Relaxed structures: ZrO2

In ZrO2, every Zr atom was replaced by Ti, Sn or Hf. Each began in the structure of ZrO2, and the atoms and the lattice relaxed within its symmetry.

TiO2 (P42/nmc), held on the lattice of ZrO2, relaxed in r2SCAN:
{"group": "P4_2/nmc", "origin": 2, "cell": {"a": 3.601, "c": 5.228}, "sites": [["O", "4d", 0.25, 0.25, 0.1055], ["Ti", "2b", 0.25, 0.75, 0.75]]}
